Relaxed structures: Ni3Fe

In Ni3Fe, every Ni atom was replaced by Si, Cu or Ag. Each began in the structure of Ni3Fe, and the atoms and the lattice relaxed within its symmetry.

Ni3Fe (Fm-3m), spin-polarized, unstable to distortion according to a learned potential, relaxed in PBE (GPAW):
{"group": "Fm-3m", "cell": {"a": 5.645}, "sites": [["Fe", "4a", 0, 0, 0], ["Ni", "4b", 0, 0, 0.5], ["Ni", "8c", 0.25, 0.25, 0.25]]}

Ni3Fe (Fm-3m), spin-polarized, unstable to distortion according to a learned potential, relaxed in AM05 (VASP):
{"group": "Fm-3m", "cell": {"a": 5.545}, "sites": [["Fe", "4a", 0, 0, 0], ["Ni", "4b", 0, 0, 0.5], ["Ni", "8c", 0.25, 0.25, 0.25]]}

Ni3Fe (Fm-3m), spin-polarized, unstable to distortion according to a learned potential, relaxed in r2SCAN (VASP):
{"group": "Fm-3m", "cell": {"a": 5.586}, "sites": [["Fe", "4a", 0, 0, 0], ["Ni", "4b", 0, 0, 0.5], ["Ni", "8c", 0.25, 0.25, 0.25]]}

Si3Fe (Fm-3m), unstable to distortion according to a learned potential, relaxed in AM05 (VASP):
{"group": "Fm-3m", "cell": {"a": 5.756}, "sites": [["Fe", "4a", 0, 0, 0], ["Si", "4b", 0, 0, 0.5], ["Si", "8c", 0.25, 0.25, 0.25]]}

Si3Fe (Fm-3m), unstable to distortion according to a learned potential, relaxed in r2SCAN (VASP):
{"group": "Fm-3m", "cell": {"a": 5.754}, "sites": [["Fe", "4a", 0, 0, 0], ["Si", "4b", 0, 0, 0.5], ["Si", "8c", 0.25, 0.25, 0.25]]}

Cu3Fe (Fm-3m), spin-polarized, relaxed in AM05 (VASP):
{"group": "Fm-3m", "cell": {"a": 5.677}, "sites": [["Cu", "4b", 0, 0, 0.5], ["Cu", "8c", 0.25, 0.25, 0.25], ["Fe", "4a", 0, 0, 0]]}

Cu3Fe (Fm-3m), spin-polarized, relaxed in r2SCAN (VASP):
{"group": "Fm-3m", "cell": {"a": 5.729}, "sites": [["Cu", "4b", 0, 0, 0.5], ["Cu", "8c", 0.25, 0.25, 0.25], ["Fe", "4a", 0, 0, 0]]}

Ag3Fe (Fm-3m), spin-polarized, unstable to distortion according to a learned potential, relaxed in AM05 (VASP):
{"group": "Fm-3m", "cell": {"a": 6.3}, "sites": [["Ag", "4b", 0, 0, 0.5], ["Ag", "8c", 0.25, 0.25, 0.25], ["Fe", "4a", 0, 0, 0]]}

Ag3Fe (Fm-3m), spin-polarized, unstable to distortion according to a learned potential, relaxed in r2SCAN (VASP):
{"group": "Fm-3m", "cell": {"a": 6.39}, "sites": [["Ag", "4b", 0, 0, 0.5], ["Ag", "8c", 0.25, 0.25, 0.25], ["Fe", "4a", 0, 0, 0]]}

Cu3Fe (Fm-3m), held on the lattice of Ni3Fe, spin-polarized, relaxed in PBE (GPAW):
{"group": "Fm-3m", "cell": {"a": 5.645}, "sites": [["Cu", "4b", 0, 0, 0.5], ["Cu", "8c", 0.25, 0.25, 0.25], ["Fe", "4a", 0, 0, 0]]}

Cu3Fe (Fm-3m), held on the lattice of Ni3Fe, spin-polarized, relaxed in AM05 (VASP):
{"group": "Fm-3m", "cell": {"a": 5.545}, "sites": [["Cu", "4b", 0, 0, 0.5], ["Cu", "8c", 0.25, 0.25, 0.25], ["Fe", "4a", 0, 0, 0]]}

Cu3Fe (Fm-3m), held on the lattice of Ni3Fe, spin-polarized, relaxed in r2SCAN (VASP):
{"group": "Fm-3m", "cell": {"a": 5.587}, "sites": [["Cu", "4b", 0, 0, 0.5], ["Cu", "8c", 0.25, 0.25, 0.25], ["Fe", "4a", 0, 0, 0]]}
